Relaxed structures: Sc2Ge2O7

In Sc2Ge2O7, one O atom in 21 (site 2 of 3) was replaced by P, S or Se. All runs used one cell of 33 atoms, in which the atoms and the lattice relaxed.

Sc2Ge2O7 (C2/m), relaxed in r2SCAN+rVV10:
{"group": "C2/m", "cell": {"a": 6.558, "b": 8.664, "c": 4.908, "beta": 102.56}, "sites": [["Ge", "4i", 0.2376, 0, 0.4047], ["O", "2c", 0, 0, 0.5], ["O", "4i", 0.0868, 0.5, 0.2696], ["O", "8j", 0.239, 0.1676, 0.2059], ["Sc", "4g", 0, 0.3088, 0]]}

Sc2Ge2O7 (C2/m), relaxed in r2SCANh:
{"group": "C2/m", "cell": {"a": 6.553, "b": 8.682, "c": 4.908, "beta": 102.68}, "sites": [["Ge", "4i", 0.2366, 0, 0.4038], ["O", "2c", 0, 0, 0.5], ["O", "4i", 0.0875, 0.5, 0.2708], ["O", "8j", 0.2381, 0.1665, 0.2047], ["Sc", "4g", 0, 0.3095, 0]]}

P substituting for O (site 2 of 3) in Sc2Ge2O7 (C2/m), 1 in 21, spin-polarized, relaxed in HSE06:
33
Lattice="-5.5274 0 -4.9832 -4.2431 -4.4427 4.8644 -4.2431 4.4427 4.8644" pbc="T T T"
O -6.323 0 -3.295
Ge -4.581 0 -3.336
Ge -7.623 0 -2.14
P -3.991 0 -1.272
O -7.704 -1.428 -1.141
O -7.704 1.428 -1.141
Sc -6.478 -2.761 -0.05
Sc -6.478 2.761 -0.05
O -8.451 -2.983 0.64
O -8.451 2.983 0.64
O -5.182 -1.552 1.038
O -5.182 1.552 1.038
O -9.361 0 1.272
O -3.241 0 1.46
Ge -5.196 0 1.934
O -6.883 0 2.426
Ge -8.543 0 2.838
O -11.051 0 3.514
O -4.559 0 3.621
O -5.59 -2.981 3.894
O -8.792 -1.382 3.903
O -8.792 1.382 3.903
O -5.59 2.981 3.894
Sc -4.234 -1.648 4.841
Sc -4.234 1.648 4.841
Sc -7.516 -2.527 5.027
Sc -7.516 2.527 5.027
O -6.04 -1.44 5.943
O -6.04 1.44 5.943
O -10.488 0 6.219
Ge -6.268 0 6.922
O -7.994 0 7.153
Ge -9.621 0 7.781

P substituting for O (site 2 of 3) in Sc2Ge2O7 (C2/m), 1 in 21, spin-polarized, relaxed in PBEsol:
33
Lattice="-5.5454 0 -5.0106 -4.2095 -4.4298 4.8384 -4.2095 4.4298 4.8384" pbc="T T T"
O -6.356 0 -3.343
Ge -4.605 0 -3.313
Ge -7.675 0 -2.183
P -3.918 0 -1.273
O -7.703 -1.452 -1.187
O -7.703 1.452 -1.187
Sc -9.729 -1.654 -0.195
Sc -9.729 1.654 -0.195
Sc -6.486 -2.749 -0.092
Sc -6.486 2.749 -0.092
O -8.437 -2.965 0.616
O -8.437 2.965 0.616
O -5.195 -1.554 0.997
O -5.195 1.554 0.997
O -9.276 0 1.186
O -3.236 0 1.384
Ge -5.167 0 1.909
O -6.791 0 2.621
Ge -8.514 0 2.783
O -11.031 0 3.456
O -4.425 0 3.578
O -8.79 -1.402 3.836
O -8.79 1.402 3.836
O -5.546 -2.946 3.859
O -5.546 2.946 3.859
Sc -7.482 -2.479 4.976
Sc -7.482 2.479 4.976
O -5.972 -1.45 5.911
O -5.972 1.45 5.911
O -10.469 0 6.142
Ge -6.233 0 6.885
O -7.985 0 6.99
Ge -9.597 0 7.719

P substituting for O (site 2 of 3) in Sc2Ge2O7 (C2/m), 1 in 21, spin-polarized, relaxed in r2SCAN:
33
Lattice="-5.5502 0 -4.9872 -4.251 -4.4329 4.8576 -4.251 4.4329 4.8576" pbc="T T T"
O -6.352 0 -3.333
Ge -4.605 0 -3.329
Ge -7.642 0 -2.161
P -4.011 0 -1.269
O -7.724 -1.43 -1.16
O -7.724 1.43 -1.16
Sc -6.501 -2.751 -0.057
Sc -6.501 2.751 -0.057
O -8.474 -2.973 0.638
O -8.474 2.973 0.638
O -5.198 -1.556 1.045
O -5.198 1.556 1.045
O -9.37 0 1.25
O -3.252 0 1.453
Ge -5.207 0 1.938
O -6.891 0 2.448
Ge -8.561 0 2.819
O -11.094 0 3.506
O -4.566 0 3.622
O -5.605 -2.969 3.88
O -8.823 -1.382 3.886
O -8.823 1.382 3.886
O -5.605 2.969 3.88
Sc -4.24 -1.648 4.837
Sc -4.24 1.648 4.837
Sc -7.537 -2.512 5.02
Sc -7.537 2.512 5.02
O -6.042 -1.444 5.946
O -6.042 1.444 5.946
O -10.517 0 6.201
Ge -6.287 0 6.919
O -8.022 0 7.107
Ge -9.645 0 7.76

P substituting for O (site 2 of 3) in Sc2Ge2O7 (C2/m), 1 in 21, spin-polarized, relaxed in r2SCAN+rVV10:
33
Lattice="-5.5475 0 -4.9824 -4.2351 -4.4144 4.8376 -4.2351 4.4144 4.8376" pbc="T T T"
O -6.343 0 -3.363
Ge -4.595 0 -3.323
Ge -7.624 0 -2.18
P -4.037 0 -1.257
O -7.708 -1.428 -1.178
O -7.708 1.428 -1.178
Sc -6.486 -2.733 -0.066
Sc -6.486 2.733 -0.066
O -8.45 -2.953 0.63
O -8.45 2.953 0.63
O -5.182 -1.562 1.05
O -5.182 1.562 1.05
O -9.349 0 1.223
O -3.242 0 1.437
Ge -5.19 0 1.929
O -6.874 0 2.429
Ge -8.544 0 2.792
O -11.068 0 3.486
O -4.552 0 3.609
O -5.598 -2.952 3.857
O -8.802 -1.379 3.858
O -8.802 1.379 3.858
O -5.598 2.952 3.857
Sc -4.223 -1.646 4.815
Sc -4.223 1.646 4.815
Sc -7.511 -2.495 4.995
Sc -7.511 2.495 4.995
O -6.014 -1.446 5.93
O -6.014 1.446 5.93
O -10.498 0 6.168
Ge -6.262 0 6.897
O -7.999 0 7.063
Ge -9.621 0 7.719

P substituting for O (site 2 of 3) in Sc2Ge2O7 (C2/m), 1 in 21, spin-polarized, relaxed in r2SCANh:
33
Lattice="-5.5335 0 -4.9739 -4.241 -4.4261 4.8478 -4.241 4.4261 4.8478" pbc="T T T"
O -6.331 0 -3.322
Ge -4.59 0 -3.33
Ge -7.618 0 -2.155
P -4.024 0 -1.267
O -7.702 -1.424 -1.156
O -7.702 1.424 -1.156
Sc -6.478 -2.746 -0.054
Sc -6.478 2.746 -0.054
O -8.45 -2.971 0.634
O -8.45 2.971 0.634
O -5.179 -1.554 1.048
O -5.179 1.554 1.048
O -9.354 0 1.254
O -3.243 0 1.455
Ge -5.195 0 1.932
O -6.883 0 2.408
Ge -8.539 0 2.816
O -11.054 0 3.5
O -4.566 0 3.614
O -5.6 -2.969 3.876
O -8.791 -1.375 3.882
O -8.791 1.375 3.882
O -5.6 2.969 3.876
Sc -4.232 -1.644 4.826
Sc -4.232 1.644 4.826
Sc -7.513 -2.516 5.01
Sc -7.513 2.516 5.01
O -6.032 -1.438 5.934
O -6.032 1.438 5.934
O -10.486 0 6.194
Ge -6.269 0 6.907
O -7.993 0 7.13
Ge -9.621 0 7.748

S substituting for O (site 2 of 3) in Sc2Ge2O7 (C2/m), 1 in 21, relaxed in HSE06:
33
Lattice="-5.4754 0 -4.9626 -4.215 -4.4119 4.8609 -4.215 4.4119 4.8609" pbc="T T T"
O -6.216 0 -3.367
Ge -4.453 0 -3.301
Ge -7.465 0 -2.152
S -4.293 0 -1.2
O -7.635 -1.419 -1.145
O -7.635 1.419 -1.145
Sc -6.384 -2.71 -0.041
Sc -6.384 2.71 -0.041
O -8.336 -2.92 0.719
O -8.336 2.92 0.719
O -5.084 -1.596 1.121
O -5.084 1.596 1.121
O -9.375 0 1.295
O -3.187 0 1.463
Ge -5.151 0 1.939
O -6.893 0 2.167
Ge -8.471 0 2.826
O -10.927 0 3.538
O -4.611 0 3.644
O -5.613 -2.966 3.89
O -8.666 -1.384 3.894
O -8.666 1.384 3.894
O -5.613 2.966 3.89
Sc -4.216 -1.644 4.837
Sc -4.216 1.644 4.837
Sc -7.428 -2.582 5.003
Sc -7.428 2.582 5.003
O -6.034 -1.446 5.94
O -6.034 1.446 5.94
O -10.436 0 6.222
Ge -6.207 0 6.924
O -7.913 0 7.284
Ge -9.572 0 7.769

S substituting for O (site 2 of 3) in Sc2Ge2O7 (C2/m), 1 in 21, relaxed in PBEsol:
33
Lattice="-5.434 0 -4.9912 -4.1563 -4.4014 4.8591 -4.1563 4.4014 4.8591" pbc="T T T"
O -6.116 0 -3.448
Ge -4.313 0 -3.285
Ge -7.335 0 -2.193
O -7.575 -1.422 -1.176
S -4.367 0 -1.157
O -7.575 1.422 -1.176
Sc -6.32 -2.669 -0.068
Sc -6.32 2.669 -0.068
O -8.229 -2.871 0.725
O -8.229 2.871 0.725
O -5.015 -1.631 1.147
O -5.015 1.631 1.147
O -9.377 0 1.313
O -3.145 0 1.465
Ge -5.092 0 1.943
O -6.869 0 1.969
Ge -8.376 0 2.808
O -10.826 0 3.565
O -4.622 0 3.672
O -5.542 -2.958 3.871
O -8.544 -1.39 3.885
O -8.544 1.39 3.885
O -5.542 2.958 3.871
Sc -4.162 -1.669 4.82
Sc -4.162 1.669 4.82
Sc -7.334 -2.583 5.014
Sc -7.334 2.583 5.014
O -5.93 -1.498 5.951
O -5.93 1.498 5.951
O -10.401 0 6.234
Ge -6.027 0 6.905
O -7.799 0 7.125
Ge -9.42 0 7.734

S substituting for O (site 2 of 3) in Sc2Ge2O7 (C2/m), 1 in 21, relaxed in r2SCAN:
33
Lattice="-5.4921 0 -4.9704 -4.2119 -4.4007 4.851 -4.2119 4.4007 4.851" pbc="T T T"
O -6.23 0 -3.407
Ge -4.462 0 -3.295
Ge -7.469 0 -2.176
O -7.655 -1.419 -1.167
S -4.345 0 -1.19
O -7.655 1.419 -1.167
Sc -6.39 -2.693 -0.049
Sc -6.39 2.693 -0.049
O -8.339 -2.903 0.721
O -8.339 2.903 0.721
O -5.076 -1.614 1.137
O -5.076 1.614 1.137
O -9.406 0 1.281
O -3.191 0 1.46
Ge -5.152 0 1.934
O -6.91 0 2.07
Ge -8.465 0 2.792
O -10.943 0 3.536
O -4.646 0 3.646
O -5.621 -2.957 3.871
O -8.659 -1.379 3.868
O -8.659 1.379 3.868
O -5.621 2.957 3.871
Sc -4.215 -1.651 4.824
Sc -4.215 1.651 4.824
Sc -7.428 -2.571 4.992
Sc -7.428 2.571 4.992
O -6.024 -1.457 5.942
O -6.024 1.457 5.942
O -10.441 0 6.199
Ge -6.185 0 6.919
O -7.902 0 7.258
Ge -9.561 0 7.737

S substituting for O (site 2 of 3) in Sc2Ge2O7 (C2/m), 1 in 21, relaxed in r2SCAN+rVV10:
33
Lattice="-5.4842 0 -4.9726 -4.1812 -4.376 4.826 -4.1812 4.376 4.826" pbc="T T T"
O -6.198 0 -3.441
Ge -4.425 0 -3.283
Ge -7.43 0 -2.206
O -7.638 -1.415 -1.195
S -4.39 0 -1.173
O -7.638 1.415 -1.195
Sc -6.361 -2.662 -0.067
Sc -6.361 2.662 -0.067
O -8.292 -2.866 0.721
O -8.292 2.866 0.721
O -5.041 -1.628 1.149
O -5.041 1.628 1.149
O -9.397 0 1.261
O -3.171 0 1.445
Ge -5.126 0 1.92
O -6.892 0 1.963
Ge -8.418 0 2.746
O -10.901 0 3.518
O -4.652 0 3.634
O -5.592 -2.94 3.836
O -8.603 -1.373 3.826
O -8.603 1.373 3.826
O -5.592 2.94 3.836
Sc -4.185 -1.656 4.793
Sc -4.185 1.656 4.793
Sc -7.382 -2.554 4.965
Sc -7.382 2.554 4.965
O -5.974 -1.47 5.923
O -5.974 1.47 5.923
O -10.406 0 6.159
Ge -6.109 0 6.884
O -7.842 0 7.179
Ge -9.493 0 7.674

S substituting for O (site 2 of 3) in Sc2Ge2O7 (C2/m), 1 in 21, relaxed in r2SCANh:
33
Lattice="-5.4843 0 -4.9556 -4.2082 -4.3919 4.839 -4.2082 4.3919 4.839" pbc="T T T"
O -6.225 0 -3.388
Ge -4.465 0 -3.29
Ge -7.468 0 -2.169
O -7.644 -1.415 -1.163
S -4.327 0 -1.194
O -7.644 1.415 -1.163
Sc -6.382 -2.692 -0.048
Sc -6.382 2.692 -0.048
O -8.331 -2.903 0.717
O -8.331 2.903 0.717
O -5.074 -1.603 1.13
O -5.074 1.603 1.13
O -9.376 0 1.274
O -3.187 0 1.453
Ge -5.147 0 1.929
O -6.892 0 2.112
Ge -8.458 0 2.789
O -10.93 0 3.521
O -4.625 0 3.631
O -5.614 -2.953 3.863
O -8.656 -1.376 3.86
O -8.656 1.376 3.86
O -5.614 2.953 3.863
Sc -4.208 -1.644 4.813
Sc -4.208 1.644 4.813
Sc -7.42 -2.565 4.978
Sc -7.42 2.565 4.978
O -6.02 -1.446 5.925
O -6.02 1.446 5.925
O -10.422 0 6.182
Ge -6.193 0 6.903
O -7.9 0 7.25
Ge -9.557 0 7.721

Se substituting for O (site 2 of 3) in Sc2Ge2O7 (C2/m), 1 in 21, relaxed in HSE06:
33
Lattice="-5.475 0 -5.0108 -4.1859 -4.4177 4.877 -4.1859 4.4177 4.877" pbc="T T T"
O -6.237 0 -3.494
Ge -4.464 0 -3.401
Ge -7.421 0 -2.202
O -7.623 -1.421 -1.198
Se -4.475 0 -1.188
O -7.623 1.421 -1.198
Sc -6.345 -2.699 -0.066
Sc -6.345 2.699 -0.066
O -8.301 -2.923 0.653
O -8.301 2.923 0.653
O -5.054 -1.616 1.149
O -5.054 1.616 1.149
O -9.355 0 1.293
O -3.185 0 1.488
Ge -5.125 0 1.955
O -6.877 0 2.102
Ge -8.431 0 2.822
O -10.851 0 3.532
O -4.625 0 3.671
O -5.598 -2.975 3.89
O -8.593 -1.372 3.915
O -8.593 1.372 3.915
O -5.598 2.975 3.89
Sc -4.185 -1.647 4.835
Sc -4.185 1.647 4.835
Sc -7.374 -2.575 5.047
Sc -7.374 2.575 5.047
O -5.978 -1.451 5.972
O -5.978 1.451 5.972
O -10.379 0 6.231
Ge -6.124 0 6.958
O -7.837 0 7.33
Ge -9.508 0 7.777

Se substituting for O (site 2 of 3) in Sc2Ge2O7 (C2/m), 1 in 21, relaxed in PBEsol:
33
Lattice="-5.4437 0 -5.0407 -4.1314 -4.4035 4.8723 -4.1314 4.4035 4.8723" pbc="T T T"
O -6.145 0 -3.564
Ge -4.335 0 -3.384
Ge -7.313 0 -2.247
O -7.583 -1.428 -1.237
Se -4.523 0 -1.156
O -7.583 1.428 -1.237
Sc -6.291 -2.651 -0.103
Sc -6.291 2.651 -0.103
O -8.205 -2.873 0.654
O -8.205 2.873 0.654
O -4.998 -1.648 1.17
O -4.998 1.648 1.17
O -9.35 0 1.297
O -3.145 0 1.479
O -6.854 0 1.932
Ge -5.076 0 1.957
Ge -8.35 0 2.8
O -10.754 0 3.547
O -4.631 0 3.691
O -5.538 -2.962 3.871
O -8.482 -1.379 3.9
O -8.482 1.379 3.9
O -5.538 2.962 3.871
Sc -4.138 -1.673 4.812
Sc -4.138 1.673 4.812
Sc -7.29 -2.568 5.056
Sc -7.29 2.568 5.056
O -5.882 -1.498 5.98
O -5.882 1.498 5.98
O -10.349 0 6.229
Ge -5.961 0 6.938
O -7.734 0 7.191
Ge -9.379 0 7.738

Se substituting for O (site 2 of 3) in Sc2Ge2O7 (C2/m), 1 in 21, relaxed in r2SCAN:
33
Lattice="-5.4971 0 -5.02 -4.1824 -4.4049 4.8635 -4.1824 4.4049 4.8635" pbc="T T T"
O -6.257 0 -3.53
Ge -4.482 0 -3.396
Ge -7.44 0 -2.23
O -7.654 -1.423 -1.224
Se -4.514 0 -1.182
O -7.654 1.423 -1.224
Sc -6.353 -2.682 -0.078
Sc -6.353 2.682 -0.078
O -8.308 -2.905 0.652
O -8.308 2.905 0.652
O -5.05 -1.635 1.164
O -5.05 1.635 1.164
O -9.386 0 1.271
O -3.191 0 1.477
Ge -5.129 0 1.945
O -6.893 0 2.005
Ge -8.427 0 2.78
O -10.867 0 3.523
O -4.659 0 3.667
O -5.606 -2.964 3.868
O -8.587 -1.367 3.88
O -8.587 1.367 3.88
O -5.606 2.964 3.868
Sc -4.185 -1.655 4.817
Sc -4.185 1.655 4.817
Sc -7.376 -2.559 5.03
Sc -7.376 2.559 5.03
O -5.969 -1.462 5.97
O -5.969 1.462 5.97
O -10.377 0 6.196
Ge -6.102 0 6.95
O -7.823 0 7.313
Ge -9.499 0 7.738

Se substituting for O (site 2 of 3) in Sc2Ge2O7 (C2/m), 1 in 21, relaxed in r2SCAN+rVV10:
33
Lattice="-5.4978 0 -5.0226 -4.1542 -4.3754 4.8348 -4.1542 4.3754 4.8348" pbc="T T T"
O -6.233 0 -3.559
Ge -4.455 0 -3.382
Ge -7.418 0 -2.263
O -7.65 -1.42 -1.259
O -7.65 1.42 -1.259
Se -4.552 0 -1.169
Sc -6.332 -2.645 -0.101
Sc -6.332 2.645 -0.101
O -8.269 -2.864 0.651
O -8.269 2.864 0.651
O -5.021 -1.648 1.173
O -9.376 0 1.239
O -5.021 1.648 1.173
O -3.173 0 1.455
O -6.876 0 1.904
Ge -5.107 0 1.928
Ge -8.387 0 2.725
O -10.833 0 3.497
O -4.664 0 3.649
O -5.586 -2.942 3.831
O -8.539 -1.361 3.829
O -8.539 1.361 3.829
O -5.586 2.942 3.831
Sc -4.158 -1.66 4.783
Sc -4.158 1.66 4.783
Sc -7.336 -2.536 4.996
Sc -7.336 2.536 4.996
O -5.924 -1.471 5.948
O -5.924 1.471 5.948
O -10.347 0 6.145
Ge -6.038 0 6.914
O -7.772 0 7.243
Ge -9.445 0 7.669

Se substituting for O (site 2 of 3) in Sc2Ge2O7 (C2/m), 1 in 21, relaxed in r2SCANh:
33
Lattice="-5.4917 0 -5.0026 -4.1831 -4.395 4.8519 -4.1831 4.395 4.8519" pbc="T T T"
O -6.254 0 -3.509
Ge -4.487 0 -3.39
Ge -7.441 0 -2.221
O -7.643 -1.418 -1.219
Se -4.497 0 -1.185
O -7.643 1.418 -1.219
Sc -6.351 -2.679 -0.075
Sc -6.351 2.679 -0.075
O -8.306 -2.904 0.649
O -8.306 2.904 0.649
O -5.05 -1.624 1.158
O -5.05 1.624 1.158
O -9.354 0 1.261
O -3.188 0 1.472
Ge -5.125 0 1.942
O -6.878 0 2.047
Ge -8.425 0 2.778
O -10.866 0 3.508
O -4.64 0 3.652
O -5.607 -2.958 3.863
O -8.593 -1.362 3.873
O -8.593 1.362 3.873
O -5.607 2.958 3.863
Sc -4.183 -1.645 4.811
Sc -4.183 1.645 4.811
Sc -7.375 -2.552 5.017
Sc -7.375 2.552 5.017
O -5.973 -1.447 5.955
O -5.973 1.447 5.955
O -10.371 0 6.184
Ge -6.128 0 6.938
O -7.837 0 7.304
Ge -9.509 0 7.727
